Relaxed structures: Ta5Nb2MoC8

One point defect at a time was put into Ta5Nb2MoC8: C vacancy (next to 2 Nb and 4 Ta); Nb-on-Ta antisite (site 2 of 4); B interstitial. The perfect cell has 32 atoms. Its lattice was held, and the atoms relaxed.

A neutral C vacancy (next to 2 Nb and 4 Ta) in Ta5Nb2MoC8 (C2/m), 32-atom cell, relaxed in r2SCAN:
31
Lattice="-5.4608 3.1504 0.0023 -5.4608 -3.1504 0.0023 3.6362 0 10.2817" pbc="T T T"
C -6.364 -1.579 1.299
C -3.646 0 1.305
C -6.364 1.579 1.299
Ta -4.565 -1.55 2.597
Ta -7.24 0 2.61
Ta -1.818 0 2.608
Ta -4.565 1.55 2.597
C -2.732 -1.561 3.836
C -5.446 0 3.805
C -0.005 0 3.824
C -2.732 1.561 3.836
Mo -9.11 0 5.029
Nb -0.912 -1.563 5.13
Ta -3.632 0 5.134
Nb -0.912 1.563 5.13
C -4.546 -1.571 6.439
C -7.289 0 6.444
C -1.833 0 6.45
C -4.546 1.571 6.439
Ta -2.732 -1.568 7.733
Ta -0.012 0 7.738
Ta -2.732 1.568 7.733
Ta -5.462 0 7.807
C -0.916 -1.592 8.999
C -3.658 0 8.993
C 1.825 0 9.023
C -0.916 1.592 8.999
Mo -1.836 0 10.179
Nb 0.926 -1.537 10.276
Ta 3.582 0 10.269
Nb 0.926 1.537 10.276

A neutral C vacancy (next to 2 Nb and 4 Ta) in Ta5Nb2MoC8 (C2/m), 32-atom cell, relaxed in PBEsol:
31
Lattice="-5.4284 3.1323 0.0019 -5.4284 -3.1323 0.0019 3.6154 0 10.2215" pbc="T T T"
C -6.326 -1.566 1.287
C -3.628 0 1.291
C -6.326 1.566 1.287
Ta -4.536 -1.543 2.583
Ta -7.198 0 2.592
Ta -1.807 0 2.558
Ta -4.536 1.543 2.583
C -2.72 -1.562 3.814
C -5.417 0 3.787
C 0.005 0 3.806
C -2.72 1.562 3.814
Nb -0.912 -1.551 5.092
Mo -9.052 0 5.064
Ta -3.608 0 5.097
Nb -0.912 1.551 5.092
C -4.519 -1.565 6.398
C -7.247 0 6.402
C -1.82 0 6.406
C -4.519 1.565 6.398
Ta -2.712 -1.558 7.689
Ta -5.429 0 7.72
Ta -0.01 0 7.689
Ta -2.712 1.558 7.689
C -3.63 0 8.948
C -0.91 -1.577 8.953
C 1.813 0 8.966
C -0.91 1.577 8.953
Nb 0.919 -1.529 10.203
Mo -1.823 0 10.182
Ta 3.566 0 10.2
Nb 0.919 1.529 10.203

A neutral Nb-on-Ta antisite (site 2 of 4) in Ta5Nb2MoC8 (C2/m), 32-atom cell, relaxed in r2SCAN:
32
Lattice="-5.4608 3.1504 0.0023 -5.4608 -3.1504 0.0023 3.6362 0 10.2817" pbc="T T T"
Mo -5.385 0.056 0.009
Nb -2.77 1.553 0.005
Ta -5.464 3.132 0.011
C -6.363 -1.572 1.287
C -9.107 0.011 1.297
C -3.627 -0.017 1.322
C -6.382 1.579 1.295
Ta -4.552 -1.575 2.573
Ta -7.282 0 2.574
Ta -1.821 0 2.572
Nb -4.552 1.575 2.573
C -0.016 0.017 3.821
C -2.741 -1.578 3.858
C -5.457 -0.011 3.851
C -2.721 1.571 3.851
Ta -3.64 0.018 5.134
Nb -6.333 1.597 5.141
Mo -3.718 3.095 5.136
Nb -6.36 -1.577 5.16
C -4.54 -1.568 6.44
C -7.296 0.004 6.436
C -1.834 -0.001 6.444
C -4.55 1.552 6.467
Ta -2.734 -1.575 7.714
Ta -5.464 0 7.715
Ta -0.003 0 7.712
Ta -2.734 1.575 7.714
C -0.927 -1.582 8.987
C -3.633 -0.004 8.994
C 1.828 0.001 8.981
C -0.918 1.598 8.96
Nb 0.892 -1.573 10.267

A neutral Nb-on-Ta antisite (site 2 of 4) in Ta5Nb2MoC8 (C2/m), 32-atom cell, relaxed in PBEsol:
32
Lattice="-5.4284 3.1323 0.0019 -5.4284 -3.1323 0.0019 3.6154 0 10.2215" pbc="T T T"
Mo -5.399 0.032 0.008
Nb -2.731 1.556 0.006
Ta -5.429 3.123 0.006
C -6.326 -1.563 1.279
C -9.052 0.008 1.287
C -3.618 -0.011 1.292
C -6.339 1.57 1.285
Ta -4.525 -1.566 2.557
Ta -7.239 0 2.558
Ta -1.81 0 2.556
Nb -4.525 1.566 2.557
C -2.723 -1.569 3.835
C -5.426 -0.008 3.829
C -0.003 0.011 3.82
C -2.71 1.563 3.829
Nb -6.331 -1.565 5.124
Ta -3.62 0.01 5.109
Nb -6.318 1.576 5.109
Mo -3.65 3.1 5.107
C -4.516 -1.565 6.395
C -7.25 0.004 6.397
C -1.82 -0.001 6.402
C -4.522 1.556 6.408
Ta -2.717 -1.566 7.668
Ta -5.431 0 7.669
Ta -0.003 0 7.667
Ta -2.717 1.566 7.668
C -0.918 -1.567 8.941
C -3.612 -0.004 8.941
C 1.815 0.001 8.932
C -0.912 1.576 8.928
Nb -4.531 1.565 10.214

A neutral B interstitial in Ta5Nb2MoC8 (C2/m), 32-atom cell, relaxed in r2SCAN:
33
Lattice="-5.4608 3.1504 0.0023 -5.4608 -3.1504 0.0023 3.6362 0 10.2817" pbc="T T T"
Mo -5.294 0 0.048
Ta 0.006 0 0.023
C -6.327 -1.606 1.252
C -9.074 0 1.269
C -6.327 1.606 1.252
C -3.567 0 1.35
Ta -7.149 0 2.363
Ta -4.508 -1.571 2.542
Ta -4.508 1.571 2.542
Ta -1.809 0 2.582
C -5.357 0 3.81
C 0.005 0 3.761
C -2.705 -1.733 3.915
C -2.705 1.733 3.915
B -7.664 0 4.554
Ta -3.627 0 5.142
Nb -0.828 -1.465 5.17
Nb -0.828 1.465 5.17
Mo 1.408 0 5.337
C -7.39 0 6.251
C -4.565 -1.519 6.515
C -1.834 0 6.468
C -4.565 1.519 6.515
Ta -2.727 -1.564 7.711
Ta -5.458 0 7.702
Ta -0.027 0 7.744
Ta -2.727 1.564 7.711
C -0.923 -1.592 8.975
C -3.63 0 8.984
C 1.845 0 8.97
C -0.923 1.592 8.975
Nb 0.889 -1.534 10.277
Nb 0.889 1.534 10.277

A neutral B interstitial in Ta5Nb2MoC8 (C2/m), 32-atom cell, relaxed in PBEsol:
33
Lattice="-5.4284 3.1323 0.0019 -5.4284 -3.1323 0.0019 3.6154 0 10.2215" pbc="T T T"
Ta -10.848 0 0.022
Mo -5.283 0 0.037
C -6.292 -1.595 1.239
C -6.292 1.595 1.239
C -9.022 0 1.258
C -3.562 0 1.329
Ta -7.118 0 2.345
Ta -4.485 -1.565 2.534
Ta -4.485 1.565 2.534
Ta -1.804 0 2.561
C 0.003 0 3.746
C -5.343 0 3.796
C -2.688 -1.724 3.896
C -2.688 1.724 3.896
B -7.586 0 4.525
Nb -0.818 -1.455 5.141
Ta -3.607 0 5.117
Nb -0.818 1.455 5.141
Mo 1.419 0 5.297
C -7.338 0 6.212
C -1.82 0 6.427
C -4.535 -1.516 6.473
C -4.535 1.516 6.473
Ta -2.708 -1.559 7.665
Ta -5.434 0 7.661
Ta -0.021 0 7.696
Ta -2.708 1.559 7.665
C -0.917 -1.578 8.93
C -3.602 0 8.942
C 1.832 0 8.922
C -0.917 1.578 8.93
Nb 0.888 -1.529 10.215
Nb 0.888 1.529 10.215
